NaZnVO4 (Cmcm)

The starting structure is that of NaCdVO4 (Cmcm), with Cd replaced by Zn.

VASP relaxed the atoms and the lattice in PBE+U, with PBE PAW potentials (O, Na_pv, V_pv, Zn), a 520 eV cutoff, Gaussian smearing of 0.05 eV, U = 3.25 eV on V d and 5×5×3 k-points along the computed cell's own vectors. r2SCAN was run once at that geometry, with no U, from the same starting spins. The spins are collinear and spin–orbit coupling is left out, so no moment has an orbital part. An atom's moment is the part within a sphere round it, so the atoms' moments needn't add up to the cell's.

Computing times, on virtual CPUs of a shared Intel Xeon server
Method | k-points | Work | Runs | Total CPU time
PBE+U (VASP) | 5×5×3 | 1 cell of 14 atoms, relaxed | 5 | 93 min
r2SCAN (VASP) | 5×5×3 | 1 cell of 14 atoms, fixed geometry | 1 | 15 min
A total includes any relaxation, mostly from another method's geometry, and further runs for band edges, spin states, other properties or references, whose cells and meshes can differ.

A machine-learned potential finds that the relaxed structure, once disturbed, distorts and gains about 32 meV per atom or more. The PBE+U formation energy is against the pure elements, each relaxed by the same method but with no U on V. It includes the fitted corrections of Wang et al. (2021) that the Materials Project uses: −0.687 eV for each O and −1.700 eV for each V. In a test on known compounds, such values lay typically 0.05 eV per atom from measured enthalpies, and over 0.18 in one case of ten. It doesn't show whether the crystal is stable against other compounds.

Net spin moment of the 14-atom cell: PBE+U gives 0.00 μB, r2SCAN gives 0.01 μB
Formation energy: PBE+U gives −2.167 eV/atom
Volume: PBE+U gives 12.64 Å³ per atom

In PBE+U the state given has no atom with a moment of 0.1 μB or more, and a gap at the computed k-points. Its spins started with sizes of 3 μB on V. The crystal was first relaxed from a start with parallel spins, and two other patterns of signs were then tried at that geometry. Both ended with much the same moments as the first. An order that wasn't tried may lie lower. The relaxation kept the symmetry of the atoms and their starting spins. Any distortions of under 0.02 Å were then averaged out.

The crystal is orthorhombic (Cmcm). Its 14-atom cell in extended XYZ format, in Å:
14
Lattice="2.8926 -4.3949 0 2.8926 4.3949 0 0 0 6.9602" pbc="T T T"
O 4.331 -0.377 1.74
O 1.454 0.377 5.22
O 4.331 0.377 5.22
O 1.454 -0.377 1.74
O 2.893 2.447 3.847
O 2.893 -2.447 0.367
O 2.893 2.447 6.593
O 2.893 -2.447 3.113
Na 2.893 1.638 1.74
Na 2.893 -1.638 5.22
V 2.893 1.406 5.22
V 2.893 -1.406 1.74
Zn 0 0 3.48
Zn 0 0 0

Spin moments in μB, in the same order of atoms:
PBE+U: 0.00 0.00 0.00 0.00 0.00 0.00 0.00 0.00 0.00 0.00 0.00 0.00 0.00 0.00
r2SCAN: 0.00 0.00 0.00 0.00 0.00 0.00 0.00 0.00 0.00 0.00 0.00 0.00 0.00 0.00